Trigonal Ti2Sn3S5Se5 from first principles

The starting structure is that of SnSe2 (P-3m1), with 1/2 of the Se replaced by S and 2/5 of the Sn replaced by Ti in one ordered arrangement.

How was it computed?
PBE+D3(BJ): plane-wave DFT (VASP), gave the structure
SevenNet-l3i5+D3(BJ): machine-learned potential, relaxed for itself

Computing times, on virtual CPUs of a shared server
Method | k-points | One run
PBE+D3(BJ) (VASP) | 8×8×1 | 4.2 min on 2 CPUs
SevenNet-l3i5+D3(BJ) | n/a | under 1 s on 1 CPU
One run is the wall time to compute the 15-atom cell from scratch, at fixed geometry with those k-points, plus any analysis of its bands, orbitals and charges, which differs between methods.

The formation energy's elemental references include the S8 molecule.

Where are the atoms?
The crystal is trigonal (P3m1). Its primitive cell in extended XYZ format, in Å:
15
Lattice="3.644 0 0 -1.822 3.1558 0 0 0 29.2068" pbc="T T T"
S 1.822 1.052 4.008
S 1.822 1.052 10.062
S 1.822 1.052 22.308
S 1.822 1.052 27.656
S 0 2.104 24.92
Ti 0 0 28.901
Ti 0 0 23.618
Se 0 2.104 1.236
Se 0 2.104 7.154
Se 1.822 1.052 16.18
Se 0 2.104 13.211
Se 0 2.104 19.496
Sn 0 0 5.504
Sn 0 0 11.558
Sn 0 0 17.841

What does the calculation predict?
Method | Formation energy (eV/atom) | Bulk modulus (GPa)
PBE+D3(BJ) | −0.728 | n/a
SevenNet-l3i5+D3(BJ) | −0.745 | 39

What is known of its stability?
At 0 K, SevenNet-l3i5+D3(BJ) finds no imaginary vibration in a supercell of 60 atoms.